Ba2CrSi2O8 (Pba2)

The starting structure is that of Ba2TiSi2O8 (P4bm), with Ti replaced by Cr.

Method
VASP relaxed the atoms and the lattice in PBE+U, with PBE PAW potentials (O, Si, Cr_pv, Ba_sv_GW), a 520 eV cutoff, Gaussian smearing of 0.05 eV, U = 3.7 eV on Cr d and 3×3×4 k-points along the computed cell's own vectors. r2SCAN was run once at that geometry, with no U, from the same starting spins. Its potential for Cr has the 3p shell in the core. The spins are collinear and spin–orbit coupling is left out, so no moment has an orbital part. An atom's moment is the part within a sphere round it, so the atoms' moments needn't add up to the cell's. In a test, such moments on V to Ni lay typically 0.2 to 0.4 μB from measured ordered moments. In a test, a search of spin orders like the one below ended with antiparallel spins for three in four known antiferromagnets, and with parallel ones for seven in eight ferromagnets.

Computing times, on virtual CPUs of a shared Intel Xeon server
Method | k-points | Work | Runs | Total CPU time
PBE+U (VASP) | 3×3×4 | 1 cell of 26 atoms, relaxed | 16 | 14 h
r2SCAN (VASP) | 3×3×4 | 1 cell of 26 atoms, fixed geometry | 1 | 1.8 h
A total includes any relaxation, mostly from another method's geometry, and further runs for band edges, spin states, other properties or references, whose cells and meshes can differ.

The PBE+U formation energy is against the pure elements, each relaxed by the same method but with no U on Cr. It includes the fitted corrections of Wang et al. (2021) that the Materials Project uses: −0.687 eV for each O and −1.999 eV for each Cr. In a test on known compounds, such values lay typically 0.05 eV per atom from measured enthalpies, and over 0.18 in one case of ten. It doesn't show whether the crystal is stable against other compounds.

Structure
The crystal is orthorhombic (Pba2). Its 26-atom cell in fractional coordinates:
a, b, c = 8.448, 8.685, 5.295 Å; α, β, γ = 90°, 90°, 90°
O 0.4999 0.4998 0.2219
O 0.9999 0.9998 0.2219
O 0.7977 0.075 0.6496
O 0.2022 0.9245 0.6496
O 0.9176 0.7914 0.6317
O 0.0823 0.2081 0.6317
O 0.4176 0.7081 0.6317
O 0.7022 0.575 0.6496
O 0.2977 0.4245 0.6496
O 0.5823 0.2914 0.6317
O 0.4999 0.9998 0.6212
O 0.9999 0.4998 0.6212
O 0.6348 0.1216 0.2025
O 0.1348 0.378 0.2025
O 0.8651 0.6216 0.2025
O 0.3651 0.878 0.2025
Si 0.3678 0.8728 0.506
Si 0.8678 0.6267 0.506
Si 0.1321 0.3728 0.506
Si 0.6321 0.1267 0.506
Cr 0.4999 0.4998 0.5409
Cr 0.9999 0.9998 0.5409
Ba 0.1743 0.6707 0.9879
Ba 0.6743 0.8288 0.9879
Ba 0.3256 0.1707 0.9879
Ba 0.8256 0.3288 0.9879

Spin moments in μB, in the same order of atoms:
PBE+U: −0.11 −0.11 −0.02 −0.02 0.00 0.00 0.00 −0.02 −0.02 0.00 0.00 0.00 0.00 0.00 0.00 0.00 0.00 0.00 0.00 0.00 2.10 2.10 0.00 0.00 0.00 0.00
r2SCAN: −0.09 −0.09 −0.01 −0.01 0.01 0.01 0.01 −0.01 −0.01 0.01 0.00 0.00 0.00 0.00 0.00 0.00 0.00 0.00 0.00 0.00 2.01 2.01 0.00 0.00 0.00 0.00

Results
Property | Method and value
Net spin moment of the 26-atom cell | PBE+U gives 4.00 μB, r2SCAN gives 4.00 μB
Formation energy | PBE+U gives −3.076 eV/atom
Volume | PBE+U gives 14.94 Å³ per atom

In PBE+U the state given has parallel spins, and a gap at the computed k-points. Its spins started with sizes of 4 μB on Cr. The crystal was first relaxed from a start with parallel spins, and one other pattern of signs was then tried at that geometry. The first state was taken further. The other had antiparallel spins that cancel, and lay 51 meV per atom of Cr above it. An order that wasn't tried may lie lower. While the symmetry was kept, the lowest of these states had partly filled d levels and no gap. So it was relaxed again with no symmetry, which lets the d orbitals fill otherwise. That lowered it by 23 meV per atom, and gave the structure and values here. The orders weren't compared again. Any distortions of under 0.02 Å were then averaged out. The crystal started in the space group P4bm and ended in Pba2. That change may belong to this one state at 0 K, and need not be seen in a sample.